Relaxed structures: Cu2PBr

Films of Cu2PBr with (11-20) faces were cut to different thicknesses. Each has the bulk's composition, and bare surfaces. Indices refer to the conventional cell of the ordered crystal (R3m). The in-plane lattice was held at the bulk's, and all atoms relaxed.

The (11-20) surface of Cu2PBr (R3m), 3.6 Å film, relaxed in PBE (VASP):
8
Lattice="7.333 -0.0098 0 -1.8014 6.0466 0 0 0 14.8229" pbc="T T F"
Br 4.173 2.112 6.11
Cu 6.14 3.2 7.006
P -0.351 5.206 7.003
Cu 3.385 0.042 7.25
Cu 2.484 3.065 7.573
Cu 7.04 0.177 7.817
P 0.55 2.183 7.82
Br 3.273 5.135 8.713

The (11-20) surface of Cu2PBr (R3m), 5.5 Å film, relaxed in PBE (VASP) (doubtful: the cells may differ in a second way, such as a distortion that only some of them made, so their differences needn't come from the stated change):
12
Lattice="7.333 -0.0098 0 -1.8014 6.0466 0 0 0 16.6458" pbc="T T F"
Br 4.28 2.263 6.075
Cu 2.523 0.784 7.024
Cu 6.485 2.626 7.003
P -0.339 4.868 7.262
Cu 7.1 0.2 8.323
P 0.92 2.111 8.323
Cu 2.998 2.95 8.323
Br 3.124 5.335 8.323
P -0.339 4.868 9.384
Cu 2.523 0.784 9.622
Cu 6.485 2.626 9.642
Br 4.28 2.263 10.571

The (11-20) surface of Cu2PBr (R3m), 7.3 Å film, relaxed in PBE (VASP) (doubtful: the cells may differ in a second way, such as a distortion that only some of them made, so their differences needn't come from the stated change):
16
Lattice="7.333 -0.0098 0 -1.8014 6.0466 0 0 0 18.4686" pbc="T T F"
Br 4.754 2.682 5.731
Cu 2.953 2.794 7.278
Cu -0.813 2.93 7.273
Br 2.895 5.324 7.426
Cu 2.601 0.371 7.764
P 1.015 1.907 7.934
Cu 6.679 0.253 8.432
P -0.722 4.867 8.444
P 0.178 1.844 10.025
Cu 5.778 3.277 10.037
P 0.115 4.931 10.535
Cu 1.701 3.394 10.704
Br 3.796 2.301 11.043
Cu 2.052 5.817 11.19
Cu -1.714 5.953 11.196
Br 3.853 5.705 12.738
